Relaxed structures: BaRh2GeAs

Biaxial strain was applied to BaRh2GeAs in the (001) plane. Positive strain is tensile. The atoms and the rest of the lattice relaxed, so that the only stress is the imposed one.

BaRh2GeAs (I4mm), relaxed in r2SCAN (our DFT code):
{"group": "I4mm", "cell": {"a": 4.095, "c": 12.898}, "sites": [["As", "2a", 0, 0, 0.3586], ["Ba", "2a", 0, 0, 0.0031], ["Ge", "2a", 0, 0, 0.6547], ["Rh", "4b", 0, 0.5, 0.2573]]}

BaRh2GeAs (I4mm), relaxed in PBEsol (our DFT code):
{"group": "I4mm", "cell": {"a": 4.069, "c": 12.575}, "sites": [["As", "2a", 0, 0, 0.3617], ["Ba", "2a", 0, 0, 0.0031], ["Ge", "2a", 0, 0, 0.6512], ["Rh", "4b", 0, 0.5, 0.2575]]}

BaRh2GeAs (I4mm), relaxed in vdW-DF2 (VASP):
{"group": "I4mm", "cell": {"a": 4.272, "c": 13.098}, "sites": [["As", "2a", 0, 0, 0.3608], ["Ba", "2a", 0, 0, 0.0029], ["Ge", "2a", 0, 0, 0.6533], ["Rh", "4b", 0, 0.5, 0.2569]]}

BaRh2GeAs (I4mm), relaxed in r2SCAN+SOC (our DFT code):
{"group": "I4mm", "cell": {"a": 4.096, "c": 12.889}, "sites": [["As", "2a", 0, 0, 0.3587], ["Ba", "2a", 0, 0, 0.0031], ["Ge", "2a", 0, 0, 0.6546], ["Rh", "4b", 0, 0.5, 0.2572]]}

BaRh2GeAs (I4mm), relaxed in HSE06 (our DFT code):
{"group": "I4mm", "cell": {"a": 4.076, "c": 12.858}, "sites": [["As", "2a", 0, 0, 0.3582], ["Ba", "2a", 0, 0, 0.0029], ["Ge", "2a", 0, 0, 0.6549], ["Rh", "4b", 0, 0.5, 0.2574]]}

BaRh2GeAs (I4mm), relaxed in HISS+SOC (our DFT code):
{"group": "I4mm", "cell": {"a": 4.066, "c": 12.832}, "sites": [["As", "2a", 0, 0, 0.3574], ["Ba", "2a", 0, 0, 0.0027], ["Ge", "2a", 0, 0, 0.6561], ["Rh", "4b", 0, 0.5, 0.2574]]}

BaRh2GeAs (I4mm), relaxed in rev-vdW-DF2 (CP2K):
{"group": "I4mm", "cell": {"a": 4.137, "c": 12.834}, "sites": [["As", "2a", 0, 0, 0.362], ["Ba", "2a", 0, 0, 0.0027], ["Ge", "2a", 0, 0, 0.6514], ["Rh", "4b", 0, 0.5, 0.2574]]}

BaRh2GeAs (I4mm), -1.5% biaxial strain in the (001) plane, relaxed in r2SCAN (our DFT code):
{"group": "I4mm", "cell": {"a": 4.034, "c": 13.12}, "sites": [["As", "2a", 0, 0, 0.3589], ["Ba", "2a", 0, 0, 0.0035], ["Ge", "2a", 0, 0, 0.6539], ["Rh", "4b", 0, 0.5, 0.2573]]}

BaRh2GeAs (I4mm), -1.5% biaxial strain in the (001) plane, relaxed in PBEsol (our DFT code):
{"group": "I4mm", "cell": {"a": 4.008, "c": 12.818}, "sites": [["As", "2a", 0, 0, 0.3618], ["Ba", "2a", 0, 0, 0.0033], ["Ge", "2a", 0, 0, 0.6506], ["Rh", "4b", 0, 0.5, 0.2576]]}

BaRh2GeAs (I4mm), -1.5% biaxial strain in the (001) plane, relaxed in vdW-DF2 (VASP):
{"group": "I4mm", "cell": {"a": 4.209, "c": 13.331}, "sites": [["As", "2a", 0, 0, 0.3609], ["Ba", "2a", 0, 0, 0.0033], ["Ge", "2a", 0, 0, 0.6526], ["Rh", "4b", 0, 0.5, 0.2571]]}

BaRh2GeAs (I4mm), -1.5% biaxial strain in the (001) plane, relaxed in r2SCAN+SOC (our DFT code):
{"group": "I4mm", "cell": {"a": 4.035, "c": 13.113}, "sites": [["As", "2a", 0, 0, 0.359], ["Ba", "2a", 0, 0, 0.0035], ["Ge", "2a", 0, 0, 0.6538], ["Rh", "4b", 0, 0.5, 0.2573]]}

BaRh2GeAs (I4mm), -1.5% biaxial strain in the (001) plane, relaxed in HSE06 (our DFT code):
{"group": "I4mm", "cell": {"a": 4.015, "c": 13.07}, "sites": [["As", "2a", 0, 0, 0.3583], ["Ba", "2a", 0, 0, 0.0033], ["Ge", "2a", 0, 0, 0.6542], ["Rh", "4b", 0, 0.5, 0.2575]]}

BaRh2GeAs (I4mm), -1.5% biaxial strain in the (001) plane, relaxed in HISS+SOC (our DFT code):
{"group": "I4mm", "cell": {"a": 4.007, "c": 13.036}, "sites": [["As", "2a", 0, 0, 0.3574], ["Ba", "2a", 0, 0, 0.0032], ["Ge", "2a", 0, 0, 0.6554], ["Rh", "4b", 0, 0.5, 0.2575]]}

BaRh2GeAs (I4mm), +1.5% biaxial strain in the (001) plane, relaxed in r2SCAN (our DFT code):
{"group": "I4mm", "cell": {"a": 4.157, "c": 12.677}, "sites": [["As", "2a", 0, 0, 0.3585], ["Ba", "2a", 0, 0, 0.0027], ["Ge", "2a", 0, 0, 0.6555], ["Rh", "4b", 0, 0.5, 0.2571]]}

BaRh2GeAs (I4mm), +1.5% biaxial strain in the (001) plane, relaxed in PBEsol (our DFT code):
{"group": "I4mm", "cell": {"a": 4.13, "c": 12.339}, "sites": [["As", "2a", 0, 0, 0.3618], ["Ba", "2a", 0, 0, 0.0029], ["Ge", "2a", 0, 0, 0.6517], ["Rh", "4b", 0, 0.5, 0.2573]]}

BaRh2GeAs (I4mm), +1.5% biaxial strain in the (001) plane, relaxed in vdW-DF2 (VASP):
{"group": "I4mm", "cell": {"a": 4.337, "c": 12.848}, "sites": [["As", "2a", 0, 0, 0.3606], ["Ba", "2a", 0, 0, 0.0025], ["Ge", "2a", 0, 0, 0.6542], ["Rh", "4b", 0, 0.5, 0.2567]]}

BaRh2GeAs (I4mm), +1.5% biaxial strain in the (001) plane, relaxed in r2SCAN+SOC (our DFT code):
{"group": "I4mm", "cell": {"a": 4.158, "c": 12.665}, "sites": [["As", "2a", 0, 0, 0.3586], ["Ba", "2a", 0, 0, 0.0027], ["Ge", "2a", 0, 0, 0.6555], ["Rh", "4b", 0, 0.5, 0.2571]]}

BaRh2GeAs (I4mm), +1.5% biaxial strain in the (001) plane, relaxed in HSE06 (our DFT code):
{"group": "I4mm", "cell": {"a": 4.137, "c": 12.632}, "sites": [["As", "2a", 0, 0, 0.3582], ["Ba", "2a", 0, 0, 0.0021], ["Ge", "2a", 0, 0, 0.6561], ["Rh", "4b", 0, 0.5, 0.2573]]}

BaRh2GeAs (I4mm), +1.5% biaxial strain in the (001) plane, relaxed in HISS+SOC (our DFT code):
{"group": "I4mm", "cell": {"a": 4.129, "c": 12.608}, "sites": [["As", "2a", 0, 0, 0.3574], ["Ba", "2a", 0, 0, 0.002], ["Ge", "2a", 0, 0, 0.6572], ["Rh", "4b", 0, 0.5, 0.2572]]}

BaRh2GeAs (I4mm), +3% biaxial strain in the (001) plane, relaxed in r2SCAN (our DFT code):
{"group": "I4mm", "cell": {"a": 4.218, "c": 12.444}, "sites": [["As", "2a", 0, 0, 0.3582], ["Ba", "2a", 0, 0, 0.0025], ["Ge", "2a", 0, 0, 0.6566], ["Rh", "4b", 0, 0.5, 0.2569]]}

BaRh2GeAs (I4mm), +3% biaxial strain in the (001) plane, relaxed in PBEsol (our DFT code):
{"group": "I4mm", "cell": {"a": 4.191, "c": 12.081}, "sites": [["As", "2a", 0, 0, 0.3617], ["Ba", "2a", 0, 0, 0.0028], ["Ge", "2a", 0, 0, 0.6523], ["Rh", "4b", 0, 0.5, 0.257]]}

BaRh2GeAs (I4mm), +3% biaxial strain in the (001) plane, relaxed in vdW-DF2 (VASP):
{"group": "I4mm", "cell": {"a": 4.401, "c": 12.587}, "sites": [["As", "2a", 0, 0, 0.3602], ["Ba", "2a", 0, 0, 0.0023], ["Ge", "2a", 0, 0, 0.6554], ["Rh", "4b", 0, 0.5, 0.2565]]}

BaRh2GeAs (I4mm), +3% biaxial strain in the (001) plane, relaxed in r2SCAN+SOC (our DFT code):
{"group": "I4mm", "cell": {"a": 4.219, "c": 12.429}, "sites": [["As", "2a", 0, 0, 0.3582], ["Ba", "2a", 0, 0, 0.0025], ["Ge", "2a", 0, 0, 0.6565], ["Rh", "4b", 0, 0.5, 0.2568]]}

BaRh2GeAs (I4mm), +3% biaxial strain in the (001) plane, relaxed in HSE06 (our DFT code):
{"group": "I4mm", "cell": {"a": 4.198, "c": 12.424}, "sites": [["As", "2a", 0, 0, 0.3584], ["Ba", "2a", 0, 0, 0.0015], ["Ge", "2a", 0, 0, 0.6572], ["Rh", "4b", 0, 0.5, 0.2569]]}

BaRh2GeAs (I4mm), +3% biaxial strain in the (001) plane, relaxed in HISS+SOC (our DFT code):
{"group": "I4mm", "cell": {"a": 4.19, "c": 12.407}, "sites": [["As", "2a", 0, 0, 0.3574], ["Ba", "2a", 0, 0, 0.0014], ["Ge", "2a", 0, 0, 0.6584], ["Rh", "4b", 0, 0.5, 0.2569]]}

BaRh2GeAs (I4mm), +3% biaxial strain in the (001) plane, relaxed in rev-vdW-DF2 (CP2K):
{"group": "I4mm", "cell": {"a": 4.261, "c": 12.337}, "sites": [["As", "2a", 0, 0, 0.3619], ["Ba", "2a", 0, 0, 0.0024], ["Ge", "2a", 0, 0, 0.6525], ["Rh", "4b", 0, 0.5, 0.257]]}

BaRh2GeAs (I4mm), +3% biaxial strain in the (001) plane, other dimensions held, relaxed in r2SCAN (our DFT code):
{"group": "I4mm", "cell": {"a": 4.218, "c": 12.898}, "sites": [["As", "2a", 0, 0, 0.3557], ["Ba", "2a", 0, 0, 0.0017], ["Ge", "2a", 0, 0, 0.6591], ["Rh", "4b", 0, 0.5, 0.2572]]}

BaRh2GeAs (I4mm), +3% biaxial strain in the (001) plane, other dimensions held, relaxed in PBEsol (our DFT code):
{"group": "I4mm", "cell": {"a": 4.191, "c": 12.575}, "sites": [["As", "2a", 0, 0, 0.3585], ["Ba", "2a", 0, 0, 0.0022], ["Ge", "2a", 0, 0, 0.6555], ["Rh", "4b", 0, 0.5, 0.2574]]}

BaRh2GeAs (I4mm), +3% biaxial strain in the (001) plane, other dimensions held, relaxed in vdW-DF2 (VASP):
{"group": "I4mm", "cell": {"a": 4.401, "c": 13.092}, "sites": [["As", "2a", 0, 0, 0.3577], ["Ba", "2a", 0, 0, 0.0014], ["Ge", "2a", 0, 0, 0.6578], ["Rh", "4b", 0, 0.5, 0.2569]]}

BaRh2GeAs (I4mm), +3% biaxial strain in the (001) plane, other dimensions held, relaxed in r2SCAN+SOC (our DFT code):
{"group": "I4mm", "cell": {"a": 4.219, "c": 12.888}, "sites": [["As", "2a", 0, 0, 0.3557], ["Ba", "2a", 0, 0, 0.0018], ["Ge", "2a", 0, 0, 0.6591], ["Rh", "4b", 0, 0.5, 0.2572]]}

BaRh2GeAs (I4mm), +3% biaxial strain in the (001) plane, other dimensions held, relaxed in HSE06 (our DFT code):
{"group": "I4mm", "cell": {"a": 4.198, "c": 12.858}, "sites": [["As", "2a", 0, 0, 0.3554], ["Ba", "2a", 0, 0, 0.0013], ["Ge", "2a", 0, 0, 0.6596], ["Rh", "4b", 0, 0.5, 0.2573]]}

BaRh2GeAs (I4mm), +3% biaxial strain in the (001) plane, other dimensions held, relaxed in HISS+SOC (our DFT code):
{"group": "I4mm", "cell": {"a": 4.19, "c": 12.829}, "sites": [["As", "2a", 0, 0, 0.3545], ["Ba", "2a", 0, 0, 0.0011], ["Ge", "2a", 0, 0, 0.6608], ["Rh", "4b", 0, 0.5, 0.2572]]}
